Computed properties of ZrNb2CN2 (Immm)

This crystal was built from TaNb2CN2 (Immm; itself made from NbN by substitution) by replacing Ta by Zr.

How was it computed?
We optimised the atoms and lattice with plane-wave PBE in GPAW, keeping the symmetry. For comparison we relaxed it with the machine-learned potential MACE-MPA-0.

Computing times, on virtual CPUs of a shared server
Method | k-points | One run
PBE (GPAW) | 11×11×11 | 5.2 min on 8 CPUs
SCAN (VASP) | 11×11×11 | not given
MACE-MPA-0 | n/a | under 1 s on 1 CPU
One run is the wall time to compute the 6-atom cell from scratch, at fixed geometry with those k-points, plus any analysis of its bands, orbitals and charges, which differs between methods.

The density of states is a broadened average over interpolated bands, and can be 20% or more from the value at the Fermi level itself. The formation energy's elemental references include diamond-cubic C.

Where are the atoms?
data_ZrNb2CN2
_symmetry_space_group_name_H-M 'Immm'
_symmetry_Int_Tables_number 71
_cell_length_a 3.188
_cell_length_b 4.514
_cell_length_c 9.497
_cell_angle_alpha 90
_cell_angle_beta 90
_cell_angle_gamma 90
loop_
_atom_site_label
_atom_site_fract_x
_atom_site_fract_y
_atom_site_fract_z
C1 0 0 0
N1 0 0 0.3293
Nb1 0.5 0 0.1559
Zr1 0 0.5 0

What does the calculation predict?
Property | PBE | MACE-MPA-0
Formation energy (eV/atom) | −1.110 | −1.061
Volume per atom (Å³) | 11.39 | 11.53
Density of states at E_F (states/eV per atom) | 0.39 | n/a

It has no band gap in PBE, and the states at the Fermi level are mainly Nb d. Local-orbital LDA in the program SIESTA disagrees on the formation energy, giving −1.539 eV/atom.

What is known of its stability?
At 0 K, MACE-MPA-0 finds almost no stiffness against one strain.